Tetragonal Sc3Au2Pt from first principles

This crystal was derived from Sc3Au2Cu (P4/mmm) by replacing Cu by Pt.

We optimised the atoms and lattice with plane-wave r2SCAN in our DFT code, keeping the symmetry. For comparison we relaxed it with PBEsol (our DFT code).

Computing times, on virtual CPUs of a shared AMD EPYC server
Method | k-points | One run
r2SCAN (our DFT code) | 11×11×4 | 37 s on 1 CPU
PBEsol (our DFT code) | 11×11×4 | 36 s on 1 CPU
LAK (VASP) | 11×11×4 | not given
mBEEF (VASP) | 11×11×4 | not given
HSE06 (our DFT code) | 9×9×3 | 47 s on 4 CPUs
One run is the wall time to compute the 6-atom cell from scratch, at fixed geometry with those k-points, plus any analysis of its bands, orbitals and charges, which differs between methods.

The plasma energy is the unscreened one, from the bands' slopes on the Fermi surface, which was sampled on a fine grid of its own, and not on the k-mesh. It is not the plasmon's energy, which is shifted by transitions between bands. Among metals that have been measured, Drude fits to optical data mostly come within 10% of such values for simple and noble metals. They are up to about 40% lower for transition metals and their compounds, and lower still for strongly correlated ones. The mean over directions is a root mean square. Spin-orbit coupling can matter with Au and Pt: in tests on metals with 5d elements, it lowered the plasma energy by 5% typically and 17% at most. The product ρλ of resistivity and mean free path follows from the Fermi surface alone, which was sampled on a fine grid of its own, and not on the k-mesh. It assumes one mean free path λ for all electrons, and gives neither ρ nor λ by itself. The smaller it is, the less resistivity a thin film's or wire's surfaces add. As a guide to real films it is rough: among metals that have been measured, fits to resistivity against thickness match it for some, and are larger for most, at times tenfold. The mean over directions is a harmonic one, and can be far from the value in any one direction: here the values in the basal plane and along c differ by a factor of up to 1.8. Spin-orbit coupling can matter with Au and Pt: in tests on W and Pt, it raised ρλ by 10 to 25%.

The crystal is tetragonal (P4/mmm). Its primitive cell in JSON:
{"lattice_angstrom": [[3.3551, 0.0, 0.0], [0.0, 3.3551, 0.0], [0.0, 0.0, 10.0181]], "species": ["Sc", "Sc", "Sc", "Pt", "Au", "Au"], "fractional": [[0.0, 0.0, 0.0], [0.0, 0.0, 0.341], [0.0, 0.0, 0.659], [0.5, 0.5, 0.5], [0.5, 0.5, 0.1716], [0.5, 0.5, 0.8284]]}

At 0 K, PBEsol finds an imaginary vibration in a supercell of 192 atoms, which may only come from too few k-points.

Property | r2SCAN | PBEsol
Formation energy (eV/atom) | −1.030 | −0.958
Volume per atom (Å³) | 18.80 | 18.35
Drude plasma energy (mean over directions), in eV | 5.52 | 5.39
Resistivity times mean free path, ρλ (mean over directions), in 10⁻¹⁶ Ω m² | 10.5 | 9.7

It has no band gap in r2SCAN. It has none in HSE06 either.